Relaxed structures: SiGe

The amount of Bi in SiGe was varied, by putting it in place of one Ge atom (site 2 of 6) in cells of 36, 24 and 12 atoms. In each cell the atoms and the lattice relaxed.

Bi substituting for Ge (site 2 of 6) in SiGe (Cm), 5.56% Bi, relaxed in PBEsol:
36
Lattice="-4.8157 5.9262 -0.0003 4.8157 5.9262 0.0003 4.8148 0 -14.4931" pbc="T T T"
Si 4.765 3.923 -12.778
Si 4.765 7.929 -12.778
Si 0.19 5.926 -12.7
Ge 4.837 1.988 -11.384
Ge 4.831 5.926 -11.446
Ge 4.837 9.864 -11.384
Si 1.722 3.935 -9.659
Ge 3.056 5.926 -9.69
Si 6.512 5.926 -9.685
Si 1.722 7.918 -9.659
Ge 3.065 1.955 -9.647
Ge 3.065 9.897 -9.647
Ge 4.831 5.926 -7.953
Ge 0.032 3.958 -7.921
Ge 0.032 7.895 -7.921
Ge 4.845 3.959 -6.515
Ge 0.019 5.926 -6.484
Ge 4.845 7.894 -6.515
Si 1.787 1.989 -4.82
Si 3.089 3.969 -4.828
Si -1.732 5.926 -4.789
Si 1.765 5.926 -4.797
Si 3.089 7.883 -4.828
Si 1.787 9.863 -4.82
Ge 0.024 1.988 -3.137
Ge 0.018 5.926 -3.078
Ge 0.024 9.865 -3.137
Si 5.005 5.926 -1.82
Si -0.048 3.923 -1.743
Si -0.048 7.929 -1.743
Si 1.524 3.739 -0.014
Ge -1.74 3.972 -0.015
Si -3.095 5.926 -0.015
Bi 3.022 5.926 -0.013
Ge -1.74 7.881 -0.015
Si 1.524 8.113 -0.014

Bi substituting for Ge (site 2 of 6) in SiGe (Cm), 8.33% Bi, relaxed in PBEsol:
24
Lattice="4.8446 1.9682 0.0011 -4.8517 5.922 -0.0009 0.0048 -1.9723 14.5771" pbc="T T T"
Si -0.045 3.977 1.736
Si 0.112 -0.044 1.823
Ge 0.057 1.988 3.1
Ge -0.011 5.89 3.172
Ge -1.735 1.971 4.854
Si 1.732 1.984 4.863
Si -3.122 3.928 4.877
Ge -1.784 5.921 4.905
Ge 0.036 1.976 6.589
Ge 0.029 5.913 6.615
Ge 0.051 0.008 8.032
Ge 0.026 3.936 8.033
Si 1.811 0.018 9.72
Si 3.147 1.975 9.732
Si -1.757 3.948 9.698
Si 1.791 3.925 9.717
Ge 0.071 0.023 11.442
Ge -0.005 3.921 11.38
Si 0.113 5.882 12.724
Si -0.038 2.007 12.816
Bi 3.002 0.027 14.563
Ge -1.704 1.957 14.563
Si 1.498 2.224 14.566
Si -3.291 3.715 14.562

Bi substituting for Ge (site 2 of 6) in SiGe (Cm), 16.7% Bi, relaxed in PBEsol:
12
Lattice="0 -3.9506 0 -4.9426 1.9753 0.0016 0.0048 1.9753 -14.7441" pbc="T T T"
Si -4.904 0 -12.822
Ge -4.877 1.975 -11.473
Ge -1.754 0 -9.752
Si -3.132 1.975 -9.761
Ge -4.863 1.975 -8.056
Ge -4.862 0 -6.627
Si -1.727 -1.975 -4.977
Si -3.061 0 -4.968
Ge -4.874 0 -3.299
Si -4.909 1.975 -1.946
Si -3.625 -1.975 -0.012
Bi -1.87 0 -0.013
